Relaxed structures: Nb2MoSe6

In Nb2MoSe6, every Mo atom was replaced by Ti, Zr or W. Each began in the structure of Nb2MoSe6, and the atoms and the lattice relaxed within its symmetry.

Nb2MoSe6 (C2/m), relaxed in rVV10:
{"group": "C2/m", "cell": {"a": 16.519, "b": 3.481, "c": 7.573, "beta": 110.58}, "sites": [["Mo", "2a", 0, 0, 0], ["Nb", "4i", 0.1463, 0.5, 0.2899], ["Se", "4i", 0.0116, 0.5, 0.7491], ["Se", "4i", 0.1693, 0, 0.0615], ["Se", "4i", 0.1722, 0, 0.57]]}

Nb2MoSe6 (C2/m), relaxed in HSE06+D3(BJ):
{"group": "C2/m", "cell": {"a": 15.844, "b": 3.372, "c": 7.246, "beta": 110.05}, "sites": [["Mo", "2a", 0, 0, 0], ["Nb", "4i", 0.1462, 0.5, 0.2882], ["Se", "4i", 0.0133, 0.5, 0.7448], ["Se", "4i", 0.1707, 0, 0.0556], ["Se", "4i", 0.1718, 0, 0.5742]]}

Nb2TiSe6 (C2/m), relaxed in rVV10:
{"group": "C2/m", "cell": {"a": 16.359, "b": 3.534, "c": 7.617, "beta": 108.8}, "sites": [["Nb", "4i", 0.1692, 0.5, 0.3394], ["Se", "4i", 0.0014, 0.5, 0.7538], ["Se", "4i", 0.163, 0, 0.5918], ["Se", "4i", 0.1668, 0, 0.0802], ["Ti", "2a", 0, 0, 0]]}

Nb2TiSe6 (C2/m), relaxed in HSE06+D3(BJ):
{"group": "C2/m", "cell": {"a": 15.756, "b": 3.411, "c": 7.274, "beta": 108.27}, "sites": [["Nb", "4i", 0.1711, 0.5, 0.343], ["Se", "4i", 0.0021, 0.5, 0.7483], ["Se", "4i", 0.1606, 0, 0.5983], ["Se", "4i", 0.168, 0, 0.0756], ["Ti", "2a", 0, 0, 0]]}

Nb2ZrSe6 (C2/m), relaxed in rVV10:
{"group": "C2/m", "cell": {"a": 16.567, "b": 3.616, "c": 7.655, "beta": 107.72}, "sites": [["Nb", "4i", 0.1725, 0.5, 0.345], ["Se", "4i", 0.0022, 0.5, 0.2622], ["Se", "4i", 0.1635, 0, 0.5908], ["Se", "4i", 0.1719, 0, 0.0893], ["Zr", "2a", 0, 0, 0]]}

Nb2ZrSe6 (C2/m), relaxed in HSE06+D3(BJ):
{"group": "C2/m", "cell": {"a": 15.963, "b": 3.496, "c": 7.332, "beta": 107.21}, "sites": [["Nb", "4i", 0.1731, 0.5, 0.3466], ["Se", "4i", 0.0012, 0.5, 0.2683], ["Se", "4i", 0.1618, 0, 0.596], ["Se", "4i", 0.1736, 0, 0.085], ["Zr", "2a", 0, 0, 0]]}

Nb2WSe6 (C2/m), unstable to distortion according to a learned potential, relaxed in rVV10:
{"group": "C2/m", "cell": {"a": 16.479, "b": 3.476, "c": 7.591, "beta": 110.66}, "sites": [["Nb", "4i", 0.1464, 0.5, 0.2895], ["Se", "4i", 0.0125, 0.5, 0.7506], ["Se", "4i", 0.1697, 0, 0.0614], ["Se", "4i", 0.172, 0, 0.5695], ["W", "2a", 0, 0, 0]]}

Nb2WSe6 (C2/m), unstable to distortion according to a learned potential, relaxed in HSE06+D3(BJ):
{"group": "C2/m", "cell": {"a": 15.821, "b": 3.37, "c": 7.246, "beta": 110.03}, "sites": [["Nb", "4i", 0.1465, 0.5, 0.2885], ["Se", "4i", 0.0138, 0.5, 0.745], ["Se", "4i", 0.171, 0, 0.0556], ["Se", "4i", 0.1717, 0, 0.5744], ["W", "2a", 0, 0, 0]]}
